Computed properties of Hf3Zr3WN7 (I4mm)

Hf3Zr3WN7 was modelled from Hf3Zr3TiN7 (I4mm; itself made from HfN by substitution) by replacing Ti by W.

Structure relaxed by PBE in the program VASP. Relaxed separately: the machine-learned potential PET-OMAD-S.

Computing times, on virtual CPUs of a shared server
Method | k-points | One run
PBE (VASP) | 9×9×9 | 2.7 min on 8 CPUs
PET-OMAD-S | n/a | under 1 s on 1 CPU
One run is the wall time to compute the 14-atom cell from scratch, at fixed geometry with those k-points, plus any analysis of its bands, orbitals and charges, which differs between methods.

The density of states is a broadened average over interpolated bands, and can be 20% or more from the value at the Fermi level itself.

The crystal is tetragonal (I4mm). Its primitive cell in fractional coordinates:
a, b, c = 3.203, 3.203, 16.055 Å; α, β, γ = 95.72°, 84.28°, 90°
N 0.9308 0.0692 0.1384
N 0.3569 0.6431 0.2863
N 0.785 0.215 0.43
N 0.2139 0.7861 0.5721
N 0.6423 0.3577 0.7155
N 0.0723 0.9277 0.8554
N 0.4989 0.5011 0.0023
W 0.0018 0.9982 0.9965
Zr 0.4301 0.5699 0.1398
Zr 0.8578 0.1422 0.2845
Zr 0.568 0.432 0.8639
Hf 0.2859 0.7141 0.4281
Hf 0.7139 0.2861 0.5721
Hf 0.1425 0.8575 0.7151

At 0 K, PET-OMAD-S finds it unstable, with imaginary vibration in a supercell of 56 atoms (down to 304i cm⁻¹).

Formation energy (eV/atom): PBE gives −1.472, PET-OMAD-S gives −1.659
Volume per atom (Å³): PBE gives 11.65, PET-OMAD-S gives 11.33
Bulk modulus (GPa): PET-OMAD-S gives 261
Density of states within 0.4 eV of E_F (states/eV per atom): PBE gives 0.37

It has no band gap in PBE, and the states at the Fermi level are mainly W d, Zr d and Hf d.